Relaxed structures: PbZrO3

In PbZrO3, every Zr atom was replaced by Ti or Sn. Each began in the structure of PbZrO3, and the atoms and the lattice relaxed within its symmetry.

PbTiO3 (Amm2), held on the lattice of PbZrO3, relaxed in PBE (GPAW):
{"group": "Amm2", "cell": {"a": 4.153, "b": 5.914, "c": 6.067}, "sites": [["O", "2a", 0, 0, 0.5563], ["O", "4e", 0.5, 0.2458, 0.3111], ["Pb", "2a", 0, 0, 0.9392], ["Ti", "2b", 0.5, 0, 0.4893]]}
